Relaxed structures: LiTaCoGa

Films of LiTaCoGa with (110) faces were cut to different thicknesses. Each has the bulk's composition, and bare surfaces. The in-plane lattice was held at the bulk's, and all atoms relaxed.

LiTaCoGa (F-43m), relaxed in PBEsol:
{"group": "F-43m", "cell": {"a": 5.85}, "sites": [["Co", "4b", 0, 0, 0.5], ["Ga", "4d", 0.25, 0.25, 0.75], ["Li", "4a", 0, 0, 0], ["Ta", "4c", 0.25, 0.25, 0.25]]}

LiTaCoGa (F-43m), relaxed in r2SCAN+rVV10:
{"group": "F-43m", "cell": {"a": 5.854}, "sites": [["Co", "4b", 0, 0, 0.5], ["Ga", "4d", 0.25, 0.25, 0.75], ["Li", "4a", 0, 0, 0], ["Ta", "4c", 0.25, 0.25, 0.25]]}

The (110) surface of LiTaCoGa (F-43m), 4.1 Å film, relaxed in r2SCAN:
8
Lattice="5.8706 0 0 0 4.1511 0 0 0 15.0684" pbc="T T F"
Li 2.853 2.076 5.228
Ga 1.513 0 6.403
Co 5.825 2.076 6.466
Ta 4.486 0 6.899
Ta 1.55 2.076 8.169
Co 2.89 0 8.602
Ga 4.448 2.076 8.666
Li 5.788 0 9.84

The (110) surface of LiTaCoGa (F-43m), 4.1 Å film, relaxed in PBEsol:
8
Lattice="5.8501 0 0 0 4.1367 0 0 0 15.0684" pbc="T T F"
Li 2.923 2.068 5.275
Ga 1.476 0 6.408
Co 5.76 2.068 6.455
Ta 4.467 0 6.924
Ta 1.542 2.068 8.144
Co 2.835 0 8.613
Ga 4.401 2.068 8.66
Li 5.848 0 9.793

The (110) surface of LiTaCoGa (F-43m), 4.1 Å film, relaxed in r2SCAN+rVV10:
8
Lattice="5.8538 0 0 0 4.1393 0 0 0 15.0684" pbc="T T F"
Li 2.855 2.07 5.208
Ga 1.508 0 6.4
Co 5.802 2.07 6.458
Ta 4.469 0 6.902
Ta 1.542 2.07 8.167
Co 2.875 0 8.61
Ga 4.435 2.07 8.668
Li 5.782 0 9.86

The (110) surface of LiTaCoGa (F-43m), 6.2 Å film, relaxed in r2SCAN:
12
Lattice="5.8706 0 0 0 4.1511 0 0 0 17.1367" pbc="T T F"
Li 2.523 2.076 5.238
Ga 1.501 0 6.515
Ta 4.419 0 6.587
Co 0.037 2.076 6.659
Li 0.139 0 8.568
Co 3.127 0 8.568
Ta 1.691 2.076 8.568
Ga 4.499 2.076 8.568
Co 0.037 2.076 10.478
Ga 1.501 0 10.621
Ta 4.419 0 10.55
Li 2.523 2.076 11.899

The (110) surface of LiTaCoGa (F-43m), 6.2 Å film, relaxed in PBEsol:
12
Lattice="5.8501 0 0 0 4.1367 0 0 0 17.1367" pbc="T T F"
Li 2.534 2.068 5.279
Ga 1.487 0 6.52
Ta 4.405 0 6.588
Co 0.042 2.068 6.675
Li 0.129 0 8.568
Co 3.112 0 8.568
Ta 1.68 2.068 8.568
Ga 4.471 2.068 8.568
Ta 4.405 0 10.548
Co 0.042 2.068 10.462
Ga 1.487 0 10.617
Li 2.534 2.068 11.858

The (110) surface of LiTaCoGa (F-43m), 6.2 Å film, relaxed in r2SCAN+rVV10:
12
Lattice="5.8538 0 0 0 4.1393 0 0 0 17.1367" pbc="T T F"
Li 2.506 2.07 5.213
Ga 1.497 0 6.518
Ta 4.406 0 6.587
Co 0.044 2.07 6.66
Li 0.138 0 8.568
Co 3.12 0 8.568
Ta 1.688 2.07 8.568
Ga 4.49 2.07 8.568
Ta 4.406 0 10.55
Co 0.044 2.07 10.477
Ga 1.497 0 10.619
Li 2.506 2.07 11.924

The (110) surface of LiTaCoGa (F-43m), 8.3 Å film, relaxed in r2SCAN:
16
Lattice="5.8706 0 0 0 4.1511 0 0 0 19.2051" pbc="T T F"
Li 2.478 2.076 5.167
Ga 1.446 0 6.471
Ta 4.34 0 6.621
Co 5.84 2.076 6.633
Ta 1.664 2.076 8.41
Li 0.097 0 8.611
Co 3.106 0 8.612
Ga 4.511 2.076 8.613
Ga 1.575 0 10.592
Co 0.171 2.076 10.593
Li 3.033 2.076 10.594
Ta 4.599 0 10.795
Co 2.904 0 12.572
Ta 1.405 2.076 12.585
Ga 4.382 2.076 12.735
Li 5.413 0 14.038

The (110) surface of LiTaCoGa (F-43m), 8.3 Å film, relaxed in PBEsol:
16
Lattice="5.8501 0 0 0 4.1367 0 0 0 19.2051" pbc="T T F"
Li 2.489 2.068 5.208
Ga 1.43 0 6.474
Ta 4.324 0 6.631
Co 5.816 2.068 6.653
Ta 1.66 2.068 8.406
Li 0.093 0 8.613
Co 3.096 0 8.626
Ga 4.491 2.068 8.621
Ga 1.566 0 10.584
Co 0.171 2.068 10.579
Li 3.018 2.068 10.592
Ta 4.585 0 10.799
Co 2.891 0 12.552
Ta 1.399 2.068 12.574
Ga 4.355 2.068 12.731
Li 5.415 0 13.998

The (110) surface of LiTaCoGa (F-43m), 8.3 Å film, relaxed in r2SCAN+rVV10:
16
Lattice="5.8538 0 0 0 4.1393 0 0 0 19.2051" pbc="T T F"
Li 2.468 2.07 5.149
Ga 1.441 0 6.479
Ta 4.328 0 6.622
Co 5.825 2.07 6.635
Ta 1.66 2.07 8.415
Li 0.097 0 8.611
Co 3.098 0 8.615
Ga 4.499 2.07 8.616
Ga 1.572 0 10.589
Co 0.171 2.07 10.59
Li 3.023 2.07 10.594
Ta 4.587 0 10.79
Co 2.898 0 12.57
Ta 1.401 2.07 12.583
Ga 4.368 2.07 12.727
Li 5.395 0 14.056

The (110) surface of LiTaCoGa (F-43m), 10.3 Å film, relaxed in r2SCAN:
20
Lattice="5.8706 0 0 0 4.1511 0 0 0 21.2735" pbc="T T F"
Li 2.478 2.076 5.177
Ga 1.421 0 6.476
Ta 4.327 0 6.601
Co 5.824 2.076 6.615
Ta 1.622 2.076 8.435
Li 0.107 0 8.589
Co 3.059 0 8.578
Ga 4.493 2.076 8.606
Ga 1.543 0 10.637
Ta 4.5 0 10.637
Co 0.109 2.076 10.637
Li 2.958 2.076 10.637
Li 0.107 0 12.685
Co 3.059 0 12.695
Ga 4.493 2.076 12.667
Ta 1.622 2.076 12.838
Ta 4.327 0 14.673
Co 5.824 2.076 14.658
Ga 1.421 0 14.798
Li 2.478 2.076 16.097

The (110) surface of LiTaCoGa (F-43m), 10.3 Å film, relaxed in PBEsol:
20
Lattice="5.8501 0 0 0 4.1367 0 0 0 21.2735" pbc="T T F"
Li 2.492 2.068 5.221
Ga 1.407 0 6.484
Ta 4.31 0 6.612
Co 5.801 2.068 6.636
Ta 1.617 2.068 8.437
Li 0.104 0 8.594
Co 3.046 0 8.591
Ga 4.473 2.068 8.618
Ga 1.537 0 10.637
Ta 4.484 0 10.637
Co 0.114 2.068 10.637
Li 2.943 2.068 10.637
Li 0.104 0 12.68
Co 3.046 0 12.682
Ga 4.473 2.068 12.656
Ta 1.617 2.068 12.836
Co 5.801 2.068 14.637
Ta 4.31 0 14.662
Ga 1.407 0 14.79
Li 2.492 2.068 16.052

The (110) surface of LiTaCoGa (F-43m), 10.3 Å film, relaxed in r2SCAN+rVV10:
20
Lattice="5.8538 0 0 0 4.1393 0 0 0 21.2735" pbc="T T F"
Li 2.467 2.07 5.162
Ga 1.416 0 6.486
Ta 4.314 0 6.606
Co 5.808 2.07 6.621
Ta 1.618 2.07 8.443
Li 0.106 0 8.593
Co 3.05 0 8.584
Ga 4.481 2.07 8.611
Ga 1.54 0 10.637
Ta 4.489 0 10.637
Co 0.111 2.07 10.637
Li 2.952 2.07 10.637
Li 0.106 0 12.68
Co 3.05 0 12.689
Ga 4.481 2.07 12.662
Ta 1.618 2.07 12.831
Ta 4.314 0 14.667
Co 5.808 2.07 14.652
Ga 1.416 0 14.787
Li 2.467 2.07 16.112
